Relaxed structures: LiIO3

In LiIO3, one I atom in 6 was replaced by Si, Sn or W. All runs used one cell of 30 atoms, in which the atoms and the lattice relaxed.

Si substituting for I in LiIO3 (P3), 1 in 6, relaxed in r2SCAN (VASP):
{"group": "R3", "cell": {"a": 9.298, "c": 15.363}, "sites": [["I", "3a", 0, 0, 0.5075], ["I", "3a", 0, 0, 0.8382], ["I", "9b", 0.0029, 0.661, 0.0044], ["Li", "9b", 0.0071, 0.3335, 0.6939], ["Li", "9b", 0.0333, 0.3636, 0.8586], ["O", "9b", 0.0623, 0.5386, 0.6136], ["O", "9b", 0.0673, 0.5301, 0.9513], ["O", "9b", 0.073, 0.5456, 0.2822], ["O", "9b", 0.1916, 0.0648, 0.1037], ["O", "9b", 0.1947, 0.06, 0.7829], ["O", "9b", 0.1961, 0.0661, 0.4518], ["Si", "3a", 0, 0, 0.1078]]}

Si substituting for I in LiIO3 (P3), 1 in 6, relaxed in PBEsol (VASP):
{"group": "R3", "cell": {"a": 9.213, "c": 15.242}, "sites": [["I", "3a", 0, 0, 0.1729], ["I", "3a", 0, 0, 0.8424], ["I", "9b", 0.002, 0.6605, 0.3391], ["Li", "9b", 0.0003, 0.3397, 0.6939], ["Li", "9b", 0.0326, 0.3652, 0.1929], ["O", "9b", 0.0711, 0.5433, 0.9459], ["O", "9b", 0.0747, 0.5333, 0.2851], ["O", "9b", 0.0821, 0.5488, 0.615], ["O", "9b", 0.1959, 0.0715, 0.4362], ["O", "9b", 0.2, 0.0702, 0.1159], ["O", "9b", 0.2009, 0.0752, 0.7848], ["Si", "3a", 0, 0, 0.4393]]}

Sn substituting for I in LiIO3 (P3), 1 in 6, spin-polarized, relaxed in r2SCAN (VASP):
{"group": "R3", "cell": {"a": 9.232, "c": 14.523}, "sites": [["I", "3a", 0, 0, 0.1672], ["I", "3a", 0, 0, 0.8436], ["I", "9b", 0.0185, 0.6802, 0.3418], ["Li", "9b", 0.0024, 0.3585, 0.6946], ["Li", "9b", 0.0132, 0.3369, 0.1909], ["O", "9b", 0.0609, 0.5541, 0.6091], ["O", "9b", 0.073, 0.5262, 0.9516], ["O", "9b", 0.0994, 0.8732, 0.6024], ["O", "9b", 0.1911, 0.4747, 0.449], ["O", "9b", 0.195, 0.0661, 0.1065], ["O", "9b", 0.2159, 0.1047, 0.4398], ["Sn", "3a", 0, 0, 0.5135]]}

Sn substituting for I in LiIO3 (P3), 1 in 6, spin-polarized, relaxed in PBEsol (VASP):
{"group": "R3", "cell": {"a": 9.111, "c": 14.387}, "sites": [["I", "3a", 0, 0, 0.5107], ["I", "3a", 0, 0, 0.8397], ["I", "9b", 0.0035, 0.6574, 0.6792], ["Li", "9b", 0.006, 0.3257, 0.6922], ["Li", "9b", 0.0137, 0.339, 0.8577], ["O", "9b", 0.0721, 0.5511, 0.2769], ["O", "9b", 0.0816, 0.5348, 0.6156], ["O", "9b", 0.1051, 0.877, 0.2688], ["O", "9b", 0.1954, 0.468, 0.1133], ["O", "9b", 0.2008, 0.0769, 0.7762], ["O", "9b", 0.2182, 0.1115, 0.1022], ["Sn", "3a", 0, 0, 0.1838]]}

W substituting for I in LiIO3 (P3), 1 in 6, spin-polarized, relaxed in r2SCAN (VASP):
{"group": "R3", "cell": {"a": 9.405, "c": 15.196}, "sites": [["I", "3a", 0, 0, 0.5137], ["I", "3a", 0, 0, 0.8278], ["I", "9b", 0.0439, 0.6841, 0.0013], ["Li", "9b", 0.0114, 0.3402, 0.8569], ["Li", "9b", 0.0551, 0.3363, 0.6953], ["O", "9b", 0.052, 0.5681, 0.2774], ["O", "9b", 0.06, 0.5072, 0.6176], ["O", "9b", 0.088, 0.8842, 0.264], ["O", "9b", 0.1859, 0.0418, 0.4551], ["O", "9b", 0.1903, 0.0515, 0.7719], ["O", "9b", 0.1927, 0.0669, 0.1166], ["W", "3a", 0, 0, 0.1714]]}

W substituting for I in LiIO3 (P3), 1 in 6, spin-polarized, relaxed in PBEsol (VASP):
{"group": "R3", "cell": {"a": 9.208, "c": 15.016}, "sites": [["I", "3a", 0, 0, 0.1655], ["I", "3a", 0, 0, 0.8416], ["I", "9b", 0.0265, 0.6763, 0.3364], ["Li", "9b", 0.0063, 0.3372, 0.1933], ["Li", "9b", 0.033, 0.3366, 0.0308], ["O", "9b", 0.0659, 0.5586, 0.6091], ["O", "9b", 0.0735, 0.5237, 0.949], ["O", "9b", 0.0971, 0.8855, 0.5992], ["O", "9b", 0.1947, 0.4708, 0.4469], ["O", "9b", 0.1973, 0.0757, 0.4506], ["O", "9b", 0.1989, 0.067, 0.1066], ["W", "3a", 0, 0, 0.5082]]}
